Relaxed structures: Ga3BP4

In Ga3BP4, every Ga atom was replaced by Al or In. Each began in the structure of Ga3BP4, and the atoms and the lattice relaxed within its symmetry.

Ga3BP4 (P-4m2), relaxed in MS0 (VASP):
{"group": "P-4m2", "cell": {"a": 3.662, "c": 10.651}, "sites": [["B", "1c", 0.5, 0.5, 0.5], ["Ga", "1b", 0.5, 0.5, 0], ["Ga", "2e", 0, 0, 0.2636], ["P", "2g", 0, 0.5, 0.1321], ["P", "2g", 0, 0.5, 0.6009]]}

Ga3BP4 (P-4m2), relaxed in revTPSS (VASP):
{"group": "P-4m2", "cell": {"a": 3.663, "c": 10.655}, "sites": [["B", "1c", 0.5, 0.5, 0.5], ["Ga", "1b", 0.5, 0.5, 0], ["Ga", "2e", 0, 0, 0.2665], ["P", "2g", 0, 0.5, 0.1334], ["P", "2g", 0, 0.5, 0.5987]]}

Al3BP4 (P-4m2), relaxed in r2SCAN (our DFT code):
{"group": "P-4m2", "cell": {"a": 3.676, "c": 10.784}, "sites": [["Al", "1b", 0.5, 0.5, 0], ["Al", "2e", 0, 0, 0.2657], ["B", "1c", 0.5, 0.5, 0.5], ["P", "2g", 0, 0.5, 0.133], ["P", "2g", 0, 0.5, 0.5996]]}

Al3BP4 (P-4m2), relaxed in PBEsol (our DFT code):
{"group": "P-4m2", "cell": {"a": 3.659, "c": 10.785}, "sites": [["Al", "1b", 0.5, 0.5, 0], ["Al", "2e", 0, 0, 0.2666], ["B", "1c", 0.5, 0.5, 0.5], ["P", "2g", 0, 0.5, 0.1334], ["P", "2g", 0, 0.5, 0.5979]]}

Al3BP4 (P-4m2), relaxed in MS0 (VASP):
{"group": "P-4m2", "cell": {"a": 3.676, "c": 10.774}, "sites": [["Al", "1b", 0.5, 0.5, 0], ["Al", "2e", 0, 0, 0.2657], ["B", "1c", 0.5, 0.5, 0.5], ["P", "2g", 0, 0.5, 0.133], ["P", "2g", 0, 0.5, 0.5998]]}

Al3BP4 (P-4m2), relaxed in revTPSS (VASP):
{"group": "P-4m2", "cell": {"a": 3.673, "c": 10.795}, "sites": [["Al", "1b", 0.5, 0.5, 0], ["Al", "2e", 0, 0, 0.2663], ["B", "1c", 0.5, 0.5, 0.5], ["P", "2g", 0, 0.5, 0.1333], ["P", "2g", 0, 0.5, 0.5987]]}

In3BP4 (P-4m2), relaxed in PBEsol (our DFT code):
{"group": "P-4m2", "cell": {"a": 3.849, "c": 11.539}, "sites": [["B", "1c", 0.5, 0.5, 0.5], ["In", "1b", 0.5, 0.5, 0], ["In", "2e", 0, 0, 0.2743], ["P", "2g", 0, 0.5, 0.1373], ["P", "2g", 0, 0.5, 0.586]]}

In3BP4 (P-4m2), relaxed in MS0 (VASP):
{"group": "P-4m2", "cell": {"a": 3.869, "c": 11.651}, "sites": [["B", "1c", 0.5, 0.5, 0.5], ["In", "1b", 0.5, 0.5, 0], ["In", "2e", 0, 0, 0.2732], ["P", "2g", 0, 0.5, 0.1368], ["P", "2g", 0, 0.5, 0.5882]]}

In3BP4 (P-4m2), relaxed in revTPSS (VASP):
{"group": "P-4m2", "cell": {"a": 3.866, "c": 11.651}, "sites": [["B", "1c", 0.5, 0.5, 0.5], ["In", "1b", 0.5, 0.5, 0], ["In", "2e", 0, 0, 0.2745], ["P", "2g", 0, 0.5, 0.1374], ["P", "2g", 0, 0.5, 0.5859]]}

Al3BP4 (P-4m2), held on the lattice of Ga3BP4, relaxed in r2SCAN (our DFT code):
{"group": "P-4m2", "cell": {"a": 3.669, "c": 10.654}, "sites": [["Al", "1b", 0.5, 0.5, 0], ["Al", "2e", 0, 0, 0.2657], ["B", "1c", 0.5, 0.5, 0.5], ["P", "2g", 0, 0.5, 0.133], ["P", "2g", 0, 0.5, 0.5994]]}

Al3BP4 (P-4m2), held on the lattice of Ga3BP4, relaxed in PBEsol (our DFT code):
{"group": "P-4m2", "cell": {"a": 3.654, "c": 10.628}, "sites": [["Al", "1b", 0.5, 0.5, 0], ["Al", "2e", 0, 0, 0.2667], ["B", "1c", 0.5, 0.5, 0.5], ["P", "2g", 0, 0.5, 0.1335], ["P", "2g", 0, 0.5, 0.5977]]}

Al3BP4 (P-4m2), held on the lattice of Ga3BP4, relaxed in MS0 (VASP):
{"group": "P-4m2", "cell": {"a": 3.663, "c": 10.645}, "sites": [["Al", "1b", 0.5, 0.5, 0], ["Al", "2e", 0, 0, 0.2658], ["B", "1c", 0.5, 0.5, 0.5], ["P", "2g", 0, 0.5, 0.133], ["P", "2g", 0, 0.5, 0.5996]]}

Al3BP4 (P-4m2), held on the lattice of Ga3BP4, relaxed in revTPSS (VASP):
{"group": "P-4m2", "cell": {"a": 3.663, "c": 10.655}, "sites": [["Al", "1b", 0.5, 0.5, 0], ["Al", "2e", 0, 0, 0.2664], ["B", "1c", 0.5, 0.5, 0.5], ["P", "2g", 0, 0.5, 0.1333], ["P", "2g", 0, 0.5, 0.5985]]}
